Relaxed structures: SeO2

In SeO2, one Se atom in 8 (site 1 of 2) was replaced by Ge, As or Nb. All runs used one cell of 24 atoms, in which the atoms and the lattice relaxed.

As substituting for Se (site 1 of 2) in SeO2 (Pmc21), 1 in 8, spin-polarized, relaxed in r2SCAN+rVV10:
24
Lattice="-5.0949 4.4608 -0.0592 5.0949 4.4608 -0.0592 0 4.5748 -7.4138" pbc="T T T"
O -3.81 9.829 -7.245
O -1.278 9.764 -7.207
O 1.278 9.764 -7.207
O 3.81 9.829 -7.245
O 0 7.907 -5.996
O 0 12.477 -6.049
Se -2.482 7.75 -4.713
Se 2.482 7.75 -4.713
O -2.38 6.155 -4.399
O 2.38 6.155 -4.399
As 0 4.859 -3.768
Se 0 9.536 -3.808
O -1.301 3.643 -3.504
O 1.301 3.643 -3.504
O -1.274 8.319 -3.487
O 1.274 8.319 -3.487
O 0 5.615 -2.272
O 0 10.172 -2.305
Se -2.51 5.66 -1.039
Se 2.51 5.66 -1.039
O -2.602 2.795 -0.69
O 2.602 2.795 -0.69
Se 0 8.501 -0.167
Se 0 3.959 -0.089

As substituting for Se (site 1 of 2) in SeO2 (Pmc21), 1 in 8, spin-polarized, relaxed in rVV10:
24
Lattice="-5.1933 4.3826 -0.1952 5.1933 4.3826 -0.1952 0 4.7134 -7.9637" pbc="T T T"
Se 0 8.581 -8.019
O -1.317 5.788 -7.821
O 1.317 5.788 -7.821
O -1.331 9.819 -7.814
O 1.331 9.819 -7.814
O 0 3.897 -6.459
O 0 8.091 -6.416
Se -2.378 7.602 -5.21
Se 2.378 7.602 -5.21
O -2.058 6.003 -4.831
O 2.058 6.003 -4.831
O -3.87 7.732 -4.187
O 3.87 7.732 -4.187
Se 0 9.611 -4.196
As 0 4.716 -4.098
O -1.347 8.384 -3.885
O 1.347 8.384 -3.885
O 0 5.229 -2.456
O 0 1.41 -2.248
Se -2.46 5.594 -1.267
Se 2.46 5.594 -1.267
O -2.302 7.233 -1.142
O 2.302 7.233 -1.142
Se 0 8.546 -0.443

Nb substituting for Se (site 1 of 2) in SeO2 (Pmc21), 1 in 8, spin-polarized, relaxed in r2SCAN+rVV10:
24
Lattice="-5.0943 4.3056 -0.2563 5.0943 4.3056 -0.2563 0 4.7539 -8.0117" pbc="T T T"
Se 0 8.706 -8.143
O -1.297 9.941 -7.955
O 1.297 9.941 -7.955
O -1.282 5.836 -7.854
O 1.282 5.836 -7.854
O 0 8.203 -6.591
O 0 4.081 -6.458
Se -2.222 7.372 -5.276
Se 2.222 7.372 -5.276
O -1.71 5.826 -4.838
O 1.71 5.826 -4.838
O -3.701 7.413 -4.447
O 3.701 7.413 -4.447
Nb 0 4.708 -4.25
Se 0 9.485 -4.281
O -1.322 8.273 -4
O 1.322 8.273 -4
O 0 5.168 -2.543
O 0 1.409 -2.231
Se -2.455 5.573 -1.294
Se 2.455 5.573 -1.294
O -2.732 2.883 -0.945
O 2.732 2.883 -0.945
Se 0 8.437 -0.512

Nb substituting for Se (site 1 of 2) in SeO2 (Pmc21), 1 in 8, spin-polarized, relaxed in rVV10:
24
Lattice="-5.1969 4.3437 -0.29 5.1969 4.3437 -0.29 0 4.8504 -8.1507" pbc="T T T"
Se 0 8.776 -8.257
O -1.343 10.015 -8.073
O 1.343 10.015 -8.073
O -1.322 6.039 -8.02
O 1.322 6.039 -8.02
O 0 8.305 -6.657
O 0 4.198 -6.606
Se -2.23 7.456 -5.398
Se 2.23 7.456 -5.398
O -1.699 5.885 -4.904
O 1.699 5.885 -4.904
O -3.793 7.471 -4.617
O 3.793 7.471 -4.617
Se 0 9.667 -4.401
Nb 0 4.744 -4.348
O -1.38 8.427 -4.088
O 1.38 8.427 -4.088
O 0 5.119 -2.593
O 0 1.525 -2.257
Se -2.449 5.607 -1.369
Se 2.449 5.607 -1.369
O -2.265 7.248 -1.334
O 2.265 7.248 -1.334
Se 0 8.573 -0.607
